Relaxed structures: RhPt4Al5

Films of RhPt4Al5 with (101) faces were cut to different thicknesses. Each has the bulk's composition, and bare surfaces. Indices refer to the conventional cell of the ordered crystal (P4/m). On the cubic axes of the simpler crystal in which Rh and Pt aren't told apart, (101) is of the type {521}. The in-plane lattice was held at the bulk's, and all atoms relaxed.

The (101) surface of RhPt4Al5 (P4/m), 5.6 Å film, relaxed in r2SCAN:
20
Lattice="6.7619 0 0 0 7.4422 0 0 0 18.1181" pbc="T T F"
Al 5.368 3.506 6.742
Pt 1.9 7.398 6.674
Al 2.575 5.06 7.098
Pt 6.124 1.266 7.299
Al 0.011 6.237 7.67
Rh 3.348 2.63 7.791
Al 4.018 0.09 7.942
Pt 0.666 3.782 8.145
Pt 4.673 5.123 8.488
Al 1.456 1.22 8.722
Al 5.306 2.326 9.396
Pt 2.089 5.865 9.63
Pt 6.096 7.207 9.973
Al 2.744 3.456 10.176
Rh 3.414 0.916 10.327
Al 6.751 4.751 10.448
Pt 0.637 2.28 10.819
Al 4.187 5.928 11.02
Al 1.394 0.04 11.376
Pt 4.862 3.59 11.444

The (101) surface of RhPt4Al5 (P4/m), 5.6 Å film, relaxed in PBEsol:
20
Lattice="6.7493 0 0 0 7.4281 0 0 0 18.1181" pbc="T T F"
Al 5.356 3.499 6.733
Pt 1.901 7.381 6.693
Al 2.583 5.031 7.089
Pt 6.128 1.26 7.296
Al 6.745 6.209 7.652
Rh 3.338 2.62 7.791
Al 4.022 0.079 7.949
Pt 0.664 3.767 8.163
Pt 4.665 5.086 8.53
Al 1.453 1.214 8.734
Al 5.297 2.325 9.384
Pt 2.084 5.882 9.588
Pt 6.085 7.201 9.956
Al 2.727 3.46 10.169
Rh 3.412 0.919 10.327
Al 0.004 4.758 10.466
Pt 0.622 2.28 10.822
Al 4.167 5.936 11.029
Al 1.393 0.04 11.386
Pt 4.849 3.586 11.425

The (101) surface of RhPt4Al5 (P4/m), 8.5 Å film, relaxed in r2SCAN:
30
Lattice="6.7619 0 0 0 7.4422 0 0 0 20.937" pbc="T T F"
Pt 1.969 7.402 6.674
Al 5.417 3.587 6.763
Al 2.676 5.062 7.106
Pt 6.166 1.295 7.211
Al 0.035 6.256 7.611
Rh 3.43 2.59 7.752
Al 4.094 0.083 7.931
Pt 0.737 3.822 8.194
Pt 4.743 5.143 8.639
Al 1.445 1.241 8.705
Al 5.38 2.349 9.31
Pt 2.022 6.11 9.56
Al 2.717 3.608 9.884
Pt 6.082 7.351 10.01
Rh 3.381 1.124 10.469
Al 0 4.845 10.469
Pt 0.68 2.339 10.927
Al 4.045 6.081 11.053
Pt 4.74 3.579 11.377
Al 1.382 7.34 11.627
Al 5.317 1.006 12.232
Pt 2.019 4.547 12.299
Pt 6.025 5.867 12.743
Al 2.667 2.164 13.006
Rh 3.331 7.1 13.185
Al 6.726 3.434 13.326
Pt 0.596 0.953 13.726
Al 4.085 4.627 13.831
Al 1.345 6.102 14.174
Pt 4.792 2.287 14.264

The (101) surface of RhPt4Al5 (P4/m), 8.5 Å film, relaxed in PBEsol:
30
Lattice="6.7493 0 0 0 7.4281 0 0 0 20.937" pbc="T T F"
Al 5.406 3.574 6.748
Pt 1.962 7.39 6.699
Al 2.676 5.036 7.099
Pt 6.158 1.287 7.229
Al 0.017 6.228 7.589
Rh 3.421 2.579 7.761
Al 4.086 0.077 7.953
Pt 0.733 3.804 8.21
Al 1.44 1.245 8.723
Pt 4.737 5.109 8.667
Al 5.369 2.359 9.321
Pt 2.023 6.104 9.53
Al 2.716 3.601 9.891
Pt 6.075 7.335 9.995
Rh 3.375 1.122 10.469
Al 0 4.836 10.469
Pt 0.675 2.336 10.942
Al 4.034 6.07 11.046
Pt 4.726 3.567 11.407
Al 1.381 7.313 11.616
Al 5.31 0.998 12.214
Pt 2.013 4.562 12.27
Pt 6.016 5.867 12.727
Al 2.663 2.166 12.984
Rh 3.328 7.092 13.176
Al 6.732 3.443 13.348
Pt 0.591 0.956 13.708
Al 4.073 4.635 13.838
Pt 4.787 2.281 14.238
Al 1.343 6.097 14.189

The (101) surface of RhPt4Al5 (P4/m), 11.3 Å film, relaxed in r2SCAN:
40
Lattice="6.7619 0 0 0 7.4422 0 0 0 23.756" pbc="T T F"
Pt 1.988 0.131 6.605
Al 5.49 3.764 6.712
Al 2.68 5.241 7.073
Pt 6.199 1.472 7.196
Al 0.082 6.391 7.528
Rh 3.468 2.789 7.702
Al 4.117 0.266 7.837
Pt 0.791 3.953 8.188
Pt 4.759 5.332 8.554
Al 1.513 1.372 8.661
Al 5.381 2.554 9.305
Pt 2.062 6.214 9.564
Pt 6.112 0.073 9.858
Al 2.835 3.731 9.888
Al 6.717 4.967 10.406
Rh 3.428 1.2 10.46
Pt 0.747 2.439 10.886
Al 4.11 6.145 11.058
Pt 4.822 3.6 11.599
Al 1.339 7.382 11.633
Al 5.423 1.009 12.123
Pt 1.94 4.79 12.157
Al 2.652 2.246 12.698
Pt 6.015 5.952 12.87
Al 0.044 3.423 13.35
Rh 3.334 7.191 13.296
Pt 0.65 0.876 13.898
Al 3.927 4.66 13.868
Pt 4.7 2.177 14.192
Al 1.381 5.837 14.451
Al 5.248 7.019 15.095
Pt 2.003 3.058 15.202
Pt 5.971 4.438 15.568
Al 2.645 0.682 15.919
Rh 3.294 5.602 16.054
Al 6.68 2 16.228
Pt 0.563 6.918 16.56
Al 4.082 3.15 16.683
Al 1.272 4.626 17.044
Pt 4.774 0.818 17.151

The (101) surface of RhPt4Al5 (P4/m), 11.3 Å film, relaxed in PBEsol:
40
Lattice="6.7493 0 0 0 7.4281 0 0 0 23.756" pbc="T T F"
Pt 1.978 0.072 6.664
Al 5.449 3.684 6.698
Al 2.683 5.151 7.082
Pt 6.174 1.397 7.225
Al 0.043 6.311 7.524
Rh 3.438 2.711 7.727
Al 4.098 0.189 7.907
Pt 0.765 3.89 8.194
Pt 4.753 5.207 8.628
Al 1.479 1.332 8.697
Al 5.36 2.502 9.32
Pt 2.054 6.166 9.541
Pt 6.078 0.01 9.885
Al 2.796 3.684 9.895
Al 6.722 4.919 10.421
Rh 3.399 1.167 10.457
Pt 0.714 2.393 10.928
Al 4.082 6.126 11.065
Pt 4.793 3.592 11.596
Al 1.351 7.344 11.628
Al 5.399 1.031 12.127
Pt 1.956 4.783 12.16
Al 2.667 2.249 12.691
Pt 6.036 5.982 12.828
Al 0.027 3.456 13.335
Rh 3.35 7.208 13.299
Pt 0.672 0.937 13.871
Al 3.953 4.691 13.861
Pt 4.696 2.209 14.215
Al 1.389 5.873 14.436
Pt 1.996 3.168 15.128
Al 5.271 7.043 15.059
Pt 5.984 4.485 15.562
Al 2.652 0.758 15.849
Rh 3.311 5.664 16.029
Al 6.706 2.064 16.232
Pt 0.575 6.977 16.531
Al 4.066 3.224 16.674
Pt 4.772 0.875 17.092
Al 1.3 4.691 17.058
